Relaxed structures: La18Ir3CoNi2

Hydrostatic pressure was applied to La18Ir3CoNi2. The atoms and the lattice relaxed at each pressure.

La18Ir3CoNi2 (P-1), relaxed in r2SCAN:
{"group": "P-1", "cell": {"a": 7.78, "b": 10.407, "c": 11.976, "alpha": 112.54, "beta": 104.84, "gamma": 99.0}, "sites": [["Co", "1b", 0, 0, 0.5], ["Ir", "1g", 0, 0.5, 0.5], ["Ir", "2i", 0.3345, 0.8323, 0.1677], ["La", "2i", 0.0484, 0.8101, 0.6099], ["La", "2i", 0.0532, 0.8081, 0.9467], ["La", "2i", 0.0572, 0.8087, 0.2848], ["La", "2i", 0.2767, 0.5302, 0.7234], ["La", "2i", 0.2776, 0.5259, 0.0558], ["La", "2i", 0.2811, 0.5267, 0.3897], ["La", "2i", 0.3789, 0.1381, 0.609], ["La", "2i", 0.3864, 0.1401, 0.9434], ["La", "2i", 0.3916, 0.1385, 0.2778], ["Ni", "2i", 0.3348, 0.3329, 0.1678]]}

La18Ir3CoNi2 (P-1), at 6 GPa, relaxed in r2SCAN:
{"group": "P-1", "cell": {"a": 6.895, "b": 10.71, "c": 10.758, "alpha": 115.39, "beta": 102.25, "gamma": 101.95}, "sites": [["Co", "1f", 0.5, 0, 0.5], ["Ir", "1d", 0.5, 0, 0], ["Ir", "2i", 0.2216, 0.4178, 0.7911], ["La", "2i", 0.042, 0.8117, 0.6146], ["La", "2i", 0.1307, 0.5445, 0.3917], ["La", "2i", 0.148, 0.8199, 0.2852], ["La", "2i", 0.1774, 0.1177, 0.9524], ["La", "2i", 0.2387, 0.7339, 0.9252], ["La", "2i", 0.2795, 0.5045, 0.0798], ["La", "2i", 0.3159, 0.1523, 0.6449], ["La", "2i", 0.4028, 0.4932, 0.6187], ["La", "2i", 0.423, 0.1193, 0.2889], ["Ni", "2i", 0.1748, 0.2784, 0.2252]]}

La18Ir3CoNi2 (P-1), at 6 GPa, relaxed in PBEsol:
{"group": "P-1", "cell": {"a": 6.789, "b": 10.567, "c": 10.576, "alpha": 115.49, "beta": 102.71, "gamma": 101.98}, "sites": [["Co", "1f", 0.5, 0, 0.5], ["Ir", "1d", 0.5, 0, 0], ["Ir", "2i", 0.2216, 0.4188, 0.7923], ["La", "2i", 0.0452, 0.8138, 0.6132], ["La", "2i", 0.128, 0.5439, 0.3941], ["La", "2i", 0.1501, 0.818, 0.28], ["La", "2i", 0.1724, 0.1131, 0.9497], ["La", "2i", 0.2408, 0.7323, 0.9287], ["La", "2i", 0.2759, 0.5012, 0.0826], ["La", "2i", 0.3074, 0.15, 0.6442], ["La", "2i", 0.4057, 0.489, 0.6159], ["La", "2i", 0.4258, 0.1221, 0.2928], ["Ni", "2i", 0.172, 0.275, 0.2263]]}
